Relaxed structures: Rh3In

Films of Rh3In were cut with (001) or (100) faces. Each has the bulk's composition, and bare surfaces. Indices refer to the conventional cell of the ordered crystal (Pmmn). On the hexagonal axes of the simpler crystal in which Rh and In aren't told apart, (001) is of the type {10-10} and (100) is of the type {0001}. The in-plane lattice was held at the bulk's, and all atoms relaxed.

Rh3In (Pmmn), relaxed in r2SCAN+D3(BJ):
{"group": "Pmmn", "origin": 2, "cell": {"a": 4.523, "b": 5.566, "c": 4.737}, "sites": [["In", "2b", 0.25, 0.75, 0.1635], ["Rh", "2a", 0.25, 0.25, 0.1776], ["Rh", "4e", 0.25, 0.5006, 0.6644]]}

The (001) surface of Rh3In (Pmmn), 9.5 Å film, relaxed in r2SCAN:
16
Lattice="4.5434 0 0 0 5.5932 0 0 0 20.9439" pbc="T T F"
In 2.272 0 6.405
Rh 2.272 2.797 6.848
Rh 0 1.384 7.265
Rh 0 4.209 7.265
Rh 2.272 1.331 8.94
Rh 2.272 4.262 8.94
Rh 0 0 9.609
In 0 2.797 9.586
Rh 2.272 2.797 11.335
In 2.272 0 11.358
Rh 0 1.465 12.004
Rh 0 4.128 12.004
Rh 2.272 1.413 13.679
Rh 2.272 4.18 13.679
Rh 0 0 14.095
In 0 2.797 14.539

The (001) surface of Rh3In (Pmmn), 9.5 Å film, relaxed in PBEsol:
16
Lattice="4.5161 0 0 0 5.5595 0 0 0 20.9439" pbc="T T F"
In 2.258 0 6.411
Rh 2.258 2.78 6.847
Rh 0 1.376 7.284
Rh 0 4.183 7.284
Rh 2.258 1.331 8.932
Rh 2.258 4.229 8.932
Rh 0 0 9.617
In 0 2.78 9.605
In 2.258 0 11.339
Rh 2.258 2.78 11.327
Rh 0 1.449 12.011
Rh 0 4.111 12.011
Rh 2.258 1.403 13.66
Rh 2.258 4.156 13.66
Rh 0 0 14.097
In 0 2.78 14.533

The (100) surface of Rh3In (Pmmn), 9.0 Å film, relaxed in r2SCAN+D3(BJ):
16
Lattice="5.5653 0 0 0 4.7375 0 0 0 19.7738" pbc="T T F"
In 0 0.785 6.285
Rh 2.783 0.769 6.584
Rh 1.432 3.163 6.577
Rh 4.133 3.163 6.577
Rh 1.389 1.578 8.719
Rh 4.176 1.578 8.719
Rh 0 3.896 8.728
In 2.783 3.949 8.827
In 0 0.789 10.947
Rh 2.783 0.842 11.046
Rh 1.393 3.159 11.055
Rh 4.172 3.159 11.055
Rh 1.351 1.574 13.197
Rh 4.215 1.574 13.197
Rh 0 3.968 13.19
In 2.783 3.953 13.489
